Relaxed structures: MgCr2O4

In MgCr2O4, every Mg atom was replaced by Ni, Cu or Zn. Each began in the structure of MgCr2O4, and the atoms and the lattice relaxed within its symmetry.

CuCr2O4 (Imma), spin-polarized, relaxed in PBE (VASP):
{"group": "Imma", "cell": {"a": 5.977, "b": 5.977, "c": 8.1}, "sites": [["Cr", "4b", 0, 0, 0.5], ["Cr", "4d", 0.25, 0.25, 0.75], ["Cu", "4e", 0, 0.25, 0.125], ["O", "8h", 0, 0.0324, 0.7437], ["O", "8i", 0.2176, 0.25, 0.5063]]}
